Monoclinic In4AsP3S4 from first principles

This crystal was derived from InAsS (P21/m) by replacing 75% of the As by P in an ordered pattern.

Structure relaxed by PBEsol in the program VASP. Relaxed separately: the machine-learned potential MACE-MPA-0 and r2SCAN (VASP).

Computing times, on virtual CPUs of a shared AMD EPYC server
Method | k-points | One run
PBEsol (VASP) | 7×7×4 | 4.3 min on 2 CPUs
r2SCAN (VASP) | 7×7×4 | 2.3 min on 8 CPUs
HSE06 (VASP) | 6×6×4 | 21 min on 16 CPUs
MACE-MPA-0 | n/a | under 1 s on 1 CPU
One run is the wall time to compute the 12-atom cell from scratch, at fixed geometry with those k-points, plus any analysis of its bands, orbitals and charges, which differs between methods. HSE06 (VASP) takes its exact exchange from every second k-point along each axis.

The formation energy's elemental references include orthorhombic P and the S8 molecule. The density of states is a broadened average over interpolated bands, and can be 20% or more from the value at the Fermi level itself.

{"space_group": "Cm (No. 8)", "abc_angstrom": [7.842, 7.451, 9.005], "angles": [90, 112.03, 90], "sites": [["S", "4b", 0.1938, 0.2529, 0.8694], ["S", "2a", 0.5549, 0, 0.1358], ["S", "2a", 0.0605, 0, 0.1311], ["P", "4b", 0.4622, 0.2634, 0.4868], ["P", "2a", 0.7912, 0, 0.51], ["As", "2a", 0.2757, 0, 0.5071], ["In", "4b", 0.3334, 0.2521, 0.1791], ["In", "2a", 0.9189, 0, 0.8196], ["In", "2a", 0.42, 0, 0.8259]]}

Formation energy (eV/atom): PBEsol gives −0.307, MACE-MPA-0 gives −0.256, r2SCAN gives −0.393
Volume per atom (Å³): PBEsol gives 20.32, MACE-MPA-0 gives 21.81, r2SCAN gives 21.05
Bulk modulus (GPa): MACE-MPA-0 gives 48
Density of states within 0.4 eV of E_F (states/eV per atom): PBEsol gives 0.13, r2SCAN gives 0.12

It has no band gap in PBEsol.

At 0 K, MACE-MPA-0 finds no imaginary vibration in a supercell of 48 atoms. Its PBEsol energy of mixing from InAsS and InPS in the P21/m structure is −3 meV/atom.